Magnetic moments of MgNd5Mn2Al2 (Cmcm)

The starting structure is that of La5Ni2Al3 (Cmcm), with La replaced by Nd, Ni replaced by Mn, and the Al on one of its sites replaced by Mg.

VASP relaxed the atoms and the lattice in PBE, with PBE PAW potentials (Mg, Al, Mn_pv, Nd_3), a 520 eV cutoff, Gaussian smearing of 0.1 eV and 4×4×3 k-points along the computed cell's own vectors. The spins are collinear and spin–orbit coupling is left out, so no moment has an orbital part. An atom's moment is the part within a sphere round it, so the atoms' moments needn't add up to the cell's. In a test, such moments on V to Ni lay typically 0.2 to 0.4 μB from measured ordered moments. In a test, a search of spin orders like the one below ended with antiparallel spins for three in four known antiferromagnets, and with parallel ones for seven in eight ferromagnets.

Computing times, on virtual CPUs of a shared server
Method | k-points | Work | Runs | Total CPU time
PBE (VASP) | 4×4×3 | 1 cell of 20 atoms, relaxed | 6 | 5.9 h
A total includes any relaxation, mostly from another method's geometry, and further runs for band edges, spin states, other properties or references, whose cells and meshes can differ.

The 4f electrons of Nd are frozen in the core, as in Nd³⁺, so no computed moment includes theirs. By Hund's rules the free ion has 3.27 μB, from spin and orbit together, and a crystal's field can lower that. The PBE formation energy is against the pure elements, each relaxed by the same method, and has no fitted corrections. In a test on known compounds, such values lay typically 0.05 eV per atom from measured enthalpies, and over 0.18 in one case of ten. It doesn't show whether the crystal is stable against other compounds.

Net spin moment of the 20-atom cell, without the 4f electrons of Nd: PBE gives 10.40 μB
Formation energy: PBE gives −0.025 eV/atom
Volume: PBE gives 26.37 Å³ per atom

In PBE the state given has parallel spins, and no gap or one of under 0.1 eV. Its spins started with sizes of 4 μB on Mn. The crystal was first relaxed from a start with parallel spins, and two other patterns of signs were then tried at that geometry. The first state is the one given. The nearest other had antiparallel spins that cancel, and lay 39 meV per atom of Mn above it. An order that wasn't tried may lie lower. The relaxation kept the symmetry of the atoms and their starting spins. Any distortions of under 0.02 Å were then averaged out.

The crystal is orthorhombic, Cmcm (No. 63), with a = 14.411 Å, b = 7.013 Å, c = 10.437 Å. These and the sites are of the conventional cell, and the computed one has 20 atoms.

Element | Site | Position | Spin moment in PBE, without the 4f electrons of Nd (μB)
Mg | 4c | 0, 0.4048, 1/4 | −0.01
Al | 8e | 0.1557, 0, 0 | −0.02
Mn | 8f | 0, 0.1685, 0.0425 | 2.88
Nd | 8e | 0.3736, 0, 0 | −0.07
Nd | 8g | 0.2233, 0.2401, 1/4 | −0.04
Nd | 4c | 0, 0.1098, 3/4 | −0.17